Relaxed structures: Tl2Ga2SbBi3

Biaxial strain was applied to Tl2Ga2SbBi3 in the (001) plane. Positive strain is tensile. Indices refer to the conventional cell of the ordered crystal (Pm). The atoms and the rest of the lattice relaxed, so that the only stress is the imposed one.

Tl2Ga2SbBi3 (Pm), -1.2% biaxial strain in the (001) plane, relaxed in PBEsol (VASP):
{"group": "Pm", "cell": {"a": 4.387, "b": 4.379, "c": 11.51, "beta": 95.54}, "sites": [["Bi", "1a", 0.3665, 0, 0.8011], ["Bi", "1a", 0.4261, 0, 0.2323], ["Bi", "1b", 0.5719, 0.5, 0.0245], ["Ga", "1a", 0.0166, 0, 0.0032], ["Ga", "1b", 0.9811, 0.5, 0.2537], ["Sb", "1b", 0.6373, 0.5, 0.4462], ["Tl", "1a", 0.1494, 0, 0.5171], ["Tl", "1b", 0.8512, 0.5, 0.7219]]}

Tl2Ga2SbBi3 (Pm), -2.4% biaxial strain in the (001) plane, relaxed in PBEsol (VASP):
{"group": "Pm", "cell": {"a": 4.338, "b": 4.325, "c": 11.979, "beta": 99.45}, "sites": [["Bi", "1a", 0.351, 0, 0.81], ["Bi", "1a", 0.4345, 0, 0.2294], ["Bi", "1b", 0.5593, 0.5, 0.0281], ["Ga", "1a", 0.0006, 0, 0.9967], ["Ga", "1b", 0.9984, 0.5, 0.2605], ["Sb", "1b", 0.6551, 0.5, 0.4377], ["Tl", "1a", 0.1876, 0, 0.5259], ["Tl", "1b", 0.8135, 0.5, 0.7118]]}

Tl2Ga2SbBi3 (Pm), -3.6% biaxial strain in the (001) plane, relaxed in PBEsol (VASP):
{"group": "Pm", "cell": {"a": 4.289, "b": 4.272, "c": 12.224, "beta": 98.77}, "sites": [["Bi", "1a", 0.4636, 0, 0.8136], ["Bi", "1a", 0.794, 0, 0.2261], ["Bi", "1b", 0.4713, 0.5, 0.03], ["Ga", "1a", 0.9932, 0, 0.9917], ["Ga", "1b", 0.2629, 0.5, 0.2671], ["Sb", "1b", 0.7782, 0.5, 0.4345], ["Tl", "1a", 0.3296, 0, 0.5313], ["Tl", "1b", 0.9072, 0.5, 0.7056]]}

Tl2Ga2SbBi3 (Pm), -3.6% biaxial strain in the (001) plane, other dimensions held, relaxed in PBEsol (VASP):
{"group": "Pm", "cell": {"a": 4.28, "b": 4.272, "c": 11.324, "beta": 94.92}, "sites": [["Bi", "1a", 0.3762, 0, 0.7972], ["Bi", "1a", 0.4214, 0, 0.2332], ["Bi", "1b", 0.5748, 0.5, 0.0225], ["Ga", "1a", 0.0254, 0, 0.0026], ["Ga", "1b", 0.9704, 0.5, 0.254], ["Sb", "1b", 0.6288, 0.5, 0.4513], ["Tl", "1a", 0.1404, 0, 0.5172], ["Tl", "1b", 0.8626, 0.5, 0.722]]}
